Relaxed structures: TaIr3

In TaIr3, every Ir atom was replaced by Zn or Ru. Each began in the structure of TaIr3, and the atoms and the lattice relaxed within its symmetry.

TaIr3 (Pm-3m), relaxed in vdW-DF2 (SIESTA):
{"group": "Pm-3m", "cell": {"a": 4.013}, "sites": [["Ir", "3c", 0, 0.5, 0.5], ["Ta", "1a", 0, 0, 0]]}

TaZn3 (Pm-3m), relaxed in r2SCAN (VASP):
{"group": "Pm-3m", "cell": {"a": 3.89}, "sites": [["Ta", "1a", 0, 0, 0], ["Zn", "3c", 0, 0.5, 0.5]]}

TaZn3 (Pm-3m), relaxed in vdW-DF2 (SIESTA):
{"group": "Pm-3m", "cell": {"a": 3.989}, "sites": [["Ta", "1a", 0, 0, 0], ["Zn", "3c", 0, 0.5, 0.5]]}

TaRu3 (Pm-3m), relaxed in vdW-DF2 (SIESTA):
{"group": "Pm-3m", "cell": {"a": 3.993}, "sites": [["Ru", "3c", 0, 0.5, 0.5], ["Ta", "1a", 0, 0, 0]]}
